Hf3TiGe4 (Cmmm)

Hf3TiGe4 was derived from Hf3TiC4 (Cmmm; itself made from HfC by substitution) by replacing C by Ge.

How was it computed?
Quantum ESPRESSO relaxed the cell in PBEsol, with GBRV 1.5 ultrasoft PBEsol pseudopotentials, cutoffs of 45 Ry for the orbitals and 360 Ry for the density, and Gaussian smearing of 0.1 eV. A copy was also relaxed with the machine-learned potential MACE-MPA-0.

Computing times, on virtual CPUs of a shared server
Method | k-points | One run
PBEsol (Quantum ESPRESSO) | 7×7×11 | 2.8 min on 8 CPUs
r2SCAN (VASP) | 7×7×11 | not given
MACE-MPA-0 | n/a | under 1 s on 1 CPU
One run is the wall time to compute the 8-atom cell from scratch, at fixed geometry with those k-points, plus any analysis of its bands, orbitals and charges, which differs between methods.

The density of states is a broadened average over interpolated bands, and can be 20% or more from the value at the Fermi level itself.

Where are the atoms?
The crystal is orthorhombic (Cmmm). Its primitive cell in fractional coordinates:
a, b, c = 6.501, 6.501, 3.761 Å; α, β, γ = 90°, 90°, 109.51°
Ge 0.2403 0.2403 0
Ge 0.2451 0.7549 0.5
Ge 0.7549 0.2451 0.5
Ge 0.7597 0.7597 0
Ti 0 0 0.5
Hf 0.5 0 0
Hf 0.5 0.5 0.5
Hf 0 0.5 0

What does the calculation predict?
Property | Method and value
Formation energy (eV/atom) | PBEsol gives −0.612, MACE-MPA-0 gives −0.545
Volume per atom (Å³) | PBEsol gives 18.73, MACE-MPA-0 gives 19.14
Bulk modulus (GPa) | MACE-MPA-0 gives 100
Density of states at E_F (states/eV per atom) | PBEsol gives 0.28

It has no band gap in PBEsol, and the states at the Fermi level are mainly Ge p, Hf d and Ti d.

What is known of its stability?
At 0 K, MACE-MPA-0 finds no imaginary vibration in a supercell of 64 atoms.